Computed properties of Hg2MgTe3 (I4/mmm)

This crystal was built from Hg2ZnTe3 (I4/mmm; itself made from HgTe by substitution) by replacing Zn by Mg.

Method
Structure relaxed by r2SCAN in our DFT code. Relaxed separately: the hybrid HSE06 (our DFT code), PBEsol (our DFT code) and the machine-learned potential MACE-MPA-0.

Computing times, on virtual CPUs of a shared AMD EPYC server
Method | k-points | One run
r2SCAN (our DFT code) | 9×9×9 | 57 s on 1 CPU
r2SCAN (VASP) | 9×9×9 | not given
PBEsol (our DFT code) | 9×9×9 | 44 s on 1 CPU
OFR2 (VASP) | 9×9×9 | not given
r2SCAN+D3(BJ) (our DFT code) | 9×9×9 | 35 s on 1 CPU
HSE06 (our DFT code) | 7×7×7 | 35 s on 8 CPUs
HSEsol (our DFT code) | 7×7×7 | 31 s on 8 CPUs
MACE-MPA-0 | n/a | under 1 s on 1 CPU
One run is the wall time to compute the 6-atom cell from scratch, at fixed geometry with those k-points, plus any analysis of its bands, orbitals and charges, which differs between methods.

A machine-learned potential finds that this structure, once disturbed, distorts and gains at least 21 meV per atom. HSE06 tends to make a metal's bands too wide and its moments too large, so a GGA is often nearer to measurement. The density of states is a broadened average over interpolated bands, and can be 20% or more from the value at the Fermi level itself.

Properties
Formation energy (eV/atom): r2SCAN gives −0.348, HSE06 gives −0.347, PBEsol gives −0.303, MACE-MPA-0 gives −0.287
Volume per atom (Å³): r2SCAN gives 27.93, HSE06 gives 27.72, PBEsol gives 26.83, MACE-MPA-0 gives 29.66
Bulk modulus (GPa): PBEsol gives 54, MACE-MPA-0 gives 21
Density of states at E_F (states/eV per atom): r2SCAN gives 0.35, HSE06 gives 0.29, PBEsol gives 0.38
Shear modulus (GPa): PBEsol gives 22, MACE-MPA-0 gives 11
Debye temperature from elasticity (K): PBEsol gives 183, MACE-MPA-0 gives 132

It has no band gap in r2SCAN, and the states at the Fermi level are mainly Te p. It has none in HSE06 or HSEsol either.

Stability
At 0 K, PBEsol finds no imaginary vibration at the zone centre, though MACE-MPA-0 finds it unstable, with imaginary vibration in a supercell of 24 atoms (down to 52i cm⁻¹).

Structure
Tetragonal, I4/mmm (No. 139), with a = 4.232 Å, c = 18.719 Å
Mg 2a (0, 0, 0)
Te 4e (0, 0, 0.1616), 2b (0, 0, 1/2)
Hg 4e (0, 0, 0.3355)